Relaxed structures: SrHOBr

In SrHOBr, every Sr atom was replaced by Ca, Ba or Pb. Each began in the structure of SrHOBr, and the atoms and the lattice relaxed within its symmetry.

SrHOBr (P63mc), relaxed in LDA (Quantum ESPRESSO):
{"group": "P6_3mc", "cell": {"a": 4.078, "c": 10.3}, "sites": [["Br", "2b", "1/3", "2/3", 0.3038], ["H", "2a", 0, 0, 0.1575], ["O", "2a", 0, 0, 0.0611], ["Sr", "2b", "1/3", "2/3", 0.9994]]}

SrHOBr (P63mc), relaxed in HSEsol+SOC (our DFT code):
{"group": "P6_3mc", "cell": {"a": 4.141, "c": 10.492}, "sites": [["Br", "2b", "1/3", "2/3", 0.3069], ["H", "2a", 0, 0, 0.153], ["O", "2a", 0, 0, 0.0609], ["Sr", "2b", "1/3", "2/3", 0.001]]}

SrHOBr (P63mc), relaxed in vdW-DF2 (SIESTA):
{"group": "P6_3mc", "cell": {"a": 4.278, "c": 10.861}, "sites": [["Br", "2b", "1/3", "2/3", 0.3076], ["H", "2a", 0, 0, 0.1524], ["O", "2a", 0, 0, 0.061], ["Sr", "2b", "1/3", "2/3", 0.0008]]}

CaHOBr (P63mc), relaxed in HSE06 (our DFT code):
{"group": "P6_3mc", "cell": {"a": 3.931, "c": 10.516}, "sites": [["Br", "2b", "1/3", "2/3", 0.3113], ["Ca", "2b", "1/3", "2/3", 0.9993], ["H", "2a", 0, 0, 0.1515], ["O", "2a", 0, 0, 0.0597]]}

CaHOBr (P63mc), relaxed in LDA (Quantum ESPRESSO):
{"group": "P6_3mc", "cell": {"a": 3.825, "c": 10.074}, "sites": [["Br", "2b", "1/3", "2/3", 0.3056], ["Ca", "2b", "1/3", "2/3", 0.9989], ["H", "2a", 0, 0, 0.158], ["O", "2a", 0, 0, 0.0593]]}

CaHOBr (P63mc), relaxed in HSEsol+SOC (our DFT code):
{"group": "P6_3mc", "cell": {"a": 3.884, "c": 10.307}, "sites": [["Br", "2b", "1/3", "2/3", 0.3089], ["Ca", "2b", "1/3", "2/3", 0.9996], ["H", "2a", 0, 0, 0.1536], ["O", "2a", 0, 0, 0.0597]]}

CaHOBr (P63mc), relaxed in vdW-DF2 (SIESTA):
{"group": "P6_3mc", "cell": {"a": 4.004, "c": 10.666}, "sites": [["Br", "2b", "1/3", "2/3", 0.3103], ["Ca", "2b", "1/3", "2/3", 0.9996], ["H", "2a", 0, 0, 0.1525], ["O", "2a", 0, 0, 0.0595]]}

BaHOBr (P63mc), relaxed in HSE06 (our DFT code):
{"group": "P6_3mc", "cell": {"a": 4.483, "c": 11.014}, "sites": [["Ba", "2b", "1/3", "2/3", 0.0028], ["Br", "2b", "1/3", "2/3", 0.3084], ["H", "2a", 0, 0, 0.1491], ["O", "2a", 0, 0, 0.0615]]}

BaHOBr (P63mc), relaxed in LDA (Quantum ESPRESSO):
{"group": "P6_3mc", "cell": {"a": 4.364, "c": 10.663}, "sites": [["Ba", "2b", "1/3", "2/3", 0.9995], ["Br", "2b", "1/3", "2/3", 0.3031], ["H", "2a", 0, 0, 0.1561], ["O", "2a", 0, 0, 0.0631]]}

BaHOBr (P63mc), relaxed in HSEsol+SOC (our DFT code):
{"group": "P6_3mc", "cell": {"a": 4.419, "c": 10.838}, "sites": [["Ba", "2b", "1/3", "2/3", 0.002], ["Br", "2b", "1/3", "2/3", 0.3067], ["H", "2a", 0, 0, 0.1512], ["O", "2a", 0, 0, 0.062]]}

BaHOBr (P63mc), relaxed in vdW-DF2 (SIESTA):
{"group": "P6_3mc", "cell": {"a": 4.554, "c": 11.208}, "sites": [["Ba", "2b", "1/3", "2/3", 0.0013], ["Br", "2b", "1/3", "2/3", 0.3066], ["H", "2a", 0, 0, 0.1513], ["O", "2a", 0, 0, 0.0627]]}

PbHOBr (P63mc), relaxed in HSE06 (our DFT code):
{"group": "P6_3mc", "cell": {"a": 4.228, "c": 10.588}, "sites": [["Br", "2b", "1/3", "2/3", 0.3034], ["H", "2a", 0, 0, 0.1536], ["O", "2a", 0, 0, 0.0623], ["Pb", "2b", "1/3", "2/3", 0.0025]]}

PbHOBr (P63mc), relaxed in LDA (Quantum ESPRESSO):
{"group": "P6_3mc", "cell": {"a": 4.097, "c": 10.309}, "sites": [["Br", "2b", "1/3", "2/3", 0.2978], ["H", "2a", 0, 0, 0.1605], ["O", "2a", 0, 0, 0.0639], ["Pb", "2b", "1/3", "2/3", 0.9995]]}

PbHOBr (P63mc), relaxed in HSEsol+SOC (our DFT code):
{"group": "P6_3mc", "cell": {"a": 4.162, "c": 10.399}, "sites": [["Br", "2b", "1/3", "2/3", 0.3002], ["H", "2a", 0, 0, 0.1562], ["O", "2a", 0, 0, 0.0629], ["Pb", "2b", "1/3", "2/3", 0.0025]]}

PbHOBr (P63mc), relaxed in vdW-DF2 (SIESTA):
{"group": "P6_3mc", "cell": {"a": 4.348, "c": 10.931}, "sites": [["Br", "2b", "1/3", "2/3", 0.3043], ["H", "2a", 0, 0, 0.1543], ["O", "2a", 0, 0, 0.0632], ["Pb", "2b", "1/3", "2/3", 0.0001]]}

BaHOBr (P63mc), held on the lattice of SrHOBr, relaxed in HSE06 (our DFT code):
{"group": "P6_3mc", "cell": {"a": 4.199, "c": 10.672}, "sites": [["Ba", "2b", "1/3", "2/3", 0.9963], ["Br", "2b", "1/3", "2/3", 0.2973], ["H", "2a", 0, 0, 0.1592], ["O", "2a", 0, 0, 0.069]]}

BaHOBr (P63mc), held on the lattice of SrHOBr, relaxed in LDA (Quantum ESPRESSO):
{"group": "P6_3mc", "cell": {"a": 4.078, "c": 10.299}, "sites": [["Ba", "2b", "1/3", "2/3", 0.9912], ["Br", "2b", "1/3", "2/3", 0.2908], ["H", "2a", 0, 0, 0.168], ["O", "2a", 0, 0, 0.0719]]}

BaHOBr (P63mc), held on the lattice of SrHOBr, relaxed in HSEsol+SOC (our DFT code):
{"group": "P6_3mc", "cell": {"a": 4.142, "c": 10.493}, "sites": [["Ba", "2b", "1/3", "2/3", 0.995], ["Br", "2b", "1/3", "2/3", 0.2953], ["H", "2a", 0, 0, 0.1618], ["O", "2a", 0, 0, 0.0698]]}

BaHOBr (P63mc), held on the lattice of SrHOBr, relaxed in vdW-DF2 (SIESTA):
{"group": "P6_3mc", "cell": {"a": 4.278, "c": 10.861}, "sites": [["Ba", "2b", "1/3", "2/3", 0.9948], ["Br", "2b", "1/3", "2/3", 0.296], ["H", "2a", 0, 0, 0.161], ["O", "2a", 0, 0, 0.07]]}
